Relaxed structures: Ca2LaYAl4Si4

In Ca2LaYAl4Si4, every Al atom was replaced by Mg, Ga or In. Each began in the structure of Ca2LaYAl4Si4, and the atoms and the lattice relaxed within its symmetry.

Ca2LaYMg4Si4 (C2/m), relaxed in PBEsol:
{"group": "C2/m", "cell": {"a": 16.358, "b": 4.598, "c": 7.965, "beta": 119.11}, "sites": [["Ca", "4i", 0.2491, 0, 0.2465], ["La", "2d", 0, 0.5, 0.5], ["Mg", "4i", 0.1362, 0.5, 0.9703], ["Mg", "4i", 0.1378, 0, 0.4702], ["Si", "4i", 0.1254, 0.5, 0.2892], ["Si", "4i", 0.1254, 0, 0.795], ["Y", "2a", 0, 0, 0]]}

Ca2LaYMg4Si4 (C2/m), relaxed in HSE06:
{"group": "C2/m", "cell": {"a": 16.763, "b": 4.597, "c": 7.964, "beta": 118.29}, "sites": [["Ca", "4i", 0.2491, 0, 0.2456], ["La", "2d", 0, 0.5, 0.5], ["Mg", "4i", 0.1342, 0.5, 0.9683], ["Mg", "4i", 0.1363, 0, 0.4688], ["Si", "4i", 0.1254, 0, 0.7952], ["Si", "4i", 0.1255, 0.5, 0.2891], ["Y", "2a", 0, 0, 0]]}

Ca2LaYGa4Si4 (C2/m), relaxed in PBEsol:
{"group": "C2/m", "cell": {"a": 18.64, "b": 4.079, "c": 7.077, "beta": 112.26}, "sites": [["Ca", "4i", 0.2495, 0.5, 0.7497], ["Ga", "4i", 0.1357, 0.5, 0.3006], ["Ga", "4i", 0.1372, 0, 0.806], ["La", "2d", 0, 0.5, 0.5], ["Si", "4i", 0.1117, 0.5, 0.9477], ["Si", "4i", 0.1163, 0, 0.4474], ["Y", "2a", 0, 0, 0]]}

Ca2LaYGa4Si4 (C2/m), relaxed in HSE06:
{"group": "C2/m", "cell": {"a": 19.2, "b": 4.094, "c": 7.096, "beta": 111.58}, "sites": [["Ca", "4i", 0.2492, 0.5, 0.75], ["Ga", "4i", 0.1364, 0.5, 0.301], ["Ga", "4i", 0.1382, 0, 0.8072], ["La", "2d", 0, 0.5, 0.5], ["Si", "4i", 0.1079, 0.5, 0.9441], ["Si", "4i", 0.1138, 0, 0.4446], ["Y", "2a", 0, 0, 0]]}

Ca2LaYIn4Si4 (C2/m), relaxed in PBEsol:
{"group": "C2/m", "cell": {"a": 19.038, "b": 4.361, "c": 7.492, "beta": 112.81}, "sites": [["Ca", "4i", 0.2483, 0.5, 0.7618], ["In", "4i", 0.1073, 0.5, 0.9518], ["In", "4i", 0.1125, 0, 0.4369], ["La", "2d", 0, 0.5, 0.5], ["Si", "4i", 0.1385, 0, 0.8066], ["Si", "4i", 0.1571, 0.5, 0.3259], ["Y", "2a", 0, 0, 0]]}

Ca2LaYIn4Si4 (C2/m), relaxed in HSE06:
{"group": "C2/m", "cell": {"a": 19.704, "b": 4.362, "c": 7.505, "beta": 112.06}, "sites": [["Ca", "4i", 0.2484, 0.5, 0.7595], ["In", "4i", 0.1067, 0.5, 0.9503], ["In", "4i", 0.1113, 0, 0.4363], ["La", "2d", 0, 0.5, 0.5], ["Si", "4i", 0.1406, 0, 0.8085], ["Si", "4i", 0.1559, 0.5, 0.3244], ["Y", "2a", 0, 0, 0]]}

Ca2LaYGa4Si4 (C2/m), held on the lattice of Ca2LaYAl4Si4, relaxed in r2SCAN:
{"group": "C2/m", "cell": {"a": 18.901, "b": 4.177, "c": 7.251, "beta": 112.55}, "sites": [["Ca", "4i", 0.25, 0.5, 0.7494], ["Ga", "4i", 0.1306, 0.5, 0.2947], ["Ga", "4i", 0.1367, 0, 0.8061], ["La", "2d", 0, 0.5, 0.5], ["Si", "4i", 0.1134, 0.5, 0.9496], ["Si", "4i", 0.1199, 0, 0.451], ["Y", "2a", 0, 0, 0]]}

Ca2LaYGa4Si4 (C2/m), held on the lattice of Ca2LaYAl4Si4, relaxed in PBEsol:
{"group": "C2/m", "cell": {"a": 18.362, "b": 4.175, "c": 7.242, "beta": 113.23}, "sites": [["Ca", "4i", 0.2499, 0, 0.2487], ["Ga", "4i", 0.1268, 0.5, 0.9626], ["Ga", "4i", 0.1339, 0, 0.4648], ["La", "2d", 0, 0.5, 0.5], ["Si", "4i", 0.117, 0.5, 0.2813], ["Si", "4i", 0.1226, 0, 0.7913], ["Y", "2a", 0, 0, 0]]}

Ca2LaYGa4Si4 (C2/m), held on the lattice of Ca2LaYAl4Si4, relaxed in HSE06:
{"group": "C2/m", "cell": {"a": 18.845, "b": 4.17, "c": 7.243, "beta": 112.6}, "sites": [["Ca", "4i", 0.2498, 0.5, 0.7493], ["Ga", "4i", 0.1314, 0.5, 0.2955], ["Ga", "4i", 0.1373, 0, 0.8068], ["La", "2d", 0, 0.5, 0.5], ["Si", "4i", 0.1115, 0.5, 0.9477], ["Si", "4i", 0.1184, 0, 0.4496], ["Y", "2a", 0, 0, 0]]}
